Relaxed structures: NbWMo

The outermost plane of W on both faces of a (110) film of NbWMo was replaced by Al, Co or Ta. The film has 12 atoms in its cell. They relaxed, at the in-plane lattice that an earlier step gave it.

A (110) film of NbWMo, about 8 Å thick ({10-10} on the underlying hexagonal axes), relaxed in PBEsol:
12
Lattice="5.2693 -0.0017 0 -2.3848 4.7112 0 0 0 19.4993" pbc="T T F"
Nb 4.112 0.272 6.589
W 0.265 2.575 6.72
Mo 1.664 0.613 7.804
Mo 3.149 2.944 7.786
W 4.536 0.993 9.101
Nb 0.739 3.337 9.088
W 2.171 1.369 10.398
Nb -1.686 3.738 10.411
Mo -0.226 1.751 11.695
Mo 1.174 4.13 11.714
W -1.212 4.5 12.779
Nb 2.595 2.09 12.911

A (110) film of NbWMo, about 8 Å thick ({10-10} on the underlying hexagonal axes), with Al for the outermost W, relaxed in PBEsol:
12
Lattice="5.2693 -0.0017 0 -2.3848 4.7112 0 0 0 19.3222" pbc="T T F"
Al 0.251 2.593 6.515
Nb 4.109 0.252 6.573
Mo 1.663 0.525 7.734
Mo 3.046 2.92 7.731
W 4.552 1.021 8.991
Nb 0.74 3.361 9.049
W 2.156 1.341 10.331
Nb -1.686 3.714 10.273
Mo -0.224 1.838 11.589
Mo 1.276 4.154 11.591
Nb 2.598 2.11 12.75
Al -1.197 4.482 12.807

A (110) film of NbWMo, about 8 Å thick ({10-10} on the underlying hexagonal axes), with Co for the outermost W, relaxed in PBEsol:
12
Lattice="5.2693 -0.0017 0 -2.3848 4.7112 0 0 0 19.3222" pbc="T T F"
Nb 4.085 0.231 6.536
Co 0.238 2.526 6.902
Mo 1.695 0.603 7.723
Mo 3.113 2.971 7.674
W 4.536 0.984 9.021
Nb 0.747 3.358 9.019
W 2.172 1.378 10.301
Nb -1.694 3.717 10.303
Mo -0.257 1.761 11.599
Mo 1.209 4.102 11.648
Co -1.185 4.549 12.42
Nb 2.622 2.131 12.786

A (110) film of NbWMo, about 8 Å thick ({10-10} on the underlying hexagonal axes), with Ta for the outermost W, relaxed in PBEsol:
12
Lattice="5.2693 -0.0017 0 -2.3848 4.7112 0 0 0 19.3222" pbc="T T F"
Nb 4.112 0.276 6.511
Ta 0.267 2.595 6.543
Mo 1.676 0.593 7.725
Mo 3.111 2.945 7.721
W 4.545 1.004 8.994
Nb 0.737 3.344 9.01
W 2.162 1.358 10.328
Nb -1.684 3.731 10.312
Mo -0.238 1.771 11.597
Mo 1.212 4.128 11.601
Nb 2.595 2.086 12.811
Ta -1.214 4.481 12.779
